Relaxed structures: Pb2Si5C4Ge3

In Pb2Si5C4Ge3 at 1 GPa, every Pb atom was replaced by Hf or Ta. Each began in the structure of Pb2Si5C4Ge3, and the atoms and the lattice relaxed at 1 GPa within its symmetry.

Hf2Si5C4Ge3 (R3m), at 1 GPa, relaxed in r2SCAN (VASP):
{"group": "R3m", "cell": {"a": 3.195, "c": 74.079}, "sites": [["C", "3a", 0, 0, 0.0059], ["C", "3a", 0, 0, 0.1482], ["C", "3a", 0, 0, 0.7157], ["C", "3a", 0, 0, 0.8479], ["Ge", "3a", 0, 0, 0.2929], ["Ge", "3a", 0, 0, 0.4223], ["Ge", "3a", 0, 0, 0.5548], ["Hf", "3a", 0, 0, 0.1187], ["Hf", "3a", 0, 0, 0.6854], ["Si", "3a", 0, 0, 0.2438], ["Si", "3a", 0, 0, 0.3894], ["Si", "3a", 0, 0, 0.522], ["Si", "3a", 0, 0, 0.8215], ["Si", "3a", 0, 0, 0.9816]]}

Hf2Si5C4Ge3 (R3m), at 1 GPa, relaxed in PBEsol (VASP):
{"group": "R3m", "cell": {"a": 3.166, "c": 73.042}, "sites": [["C", "3a", 0, 0, 0.1509], ["C", "3a", 0, 0, 0.285], ["C", "3a", 0, 0, 0.8512], ["C", "3a", 0, 0, 0.9957], ["Ge", "3a", 0, 0, 0.4432], ["Ge", "3a", 0, 0, 0.5778], ["Ge", "3a", 0, 0, 0.7107], ["Hf", "3a", 0, 0, 0.3157], ["Hf", "3a", 0, 0, 0.8808], ["Si", "3a", 0, 0, 0.0204], ["Si", "3a", 0, 0, 0.1775], ["Si", "3a", 0, 0, 0.4766], ["Si", "3a", 0, 0, 0.6113], ["Si", "3a", 0, 0, 0.7532]]}

Ta2Si5C4Ge3 (R3m), at 1 GPa, relaxed in r2SCAN (VASP):
{"group": "R3m", "cell": {"a": 3.109, "c": 72.815}, "sites": [["C", "3a", 0, 0, 0.1504], ["C", "3a", 0, 0, 0.2844], ["C", "3a", 0, 0, 0.8512], ["C", "3a", 0, 0, 0.9943], ["Ge", "3a", 0, 0, 0.4425], ["Ge", "3a", 0, 0, 0.5768], ["Ge", "3a", 0, 0, 0.7178], ["Si", "3a", 0, 0, 0.0199], ["Si", "3a", 0, 0, 0.1776], ["Si", "3a", 0, 0, 0.4763], ["Si", "3a", 0, 0, 0.6109], ["Si", "3a", 0, 0, 0.7526], ["Ta", "3a", 0, 0, 0.3146], ["Ta", "3a", 0, 0, 0.8805]]}

Ta2Si5C4Ge3 (R3m), at 1 GPa, relaxed in PBEsol (VASP):
{"group": "R3m", "cell": {"a": 3.092, "c": 72.66}, "sites": [["C", "3a", 0, 0, 0.1505], ["C", "3a", 0, 0, 0.2846], ["C", "3a", 0, 0, 0.8514], ["C", "3a", 0, 0, 0.9947], ["Ge", "3a", 0, 0, 0.4425], ["Ge", "3a", 0, 0, 0.5769], ["Ge", "3a", 0, 0, 0.7171], ["Si", "3a", 0, 0, 0.0204], ["Si", "3a", 0, 0, 0.1776], ["Si", "3a", 0, 0, 0.4762], ["Si", "3a", 0, 0, 0.6111], ["Si", "3a", 0, 0, 0.7519], ["Ta", "3a", 0, 0, 0.3147], ["Ta", "3a", 0, 0, 0.8805]]}
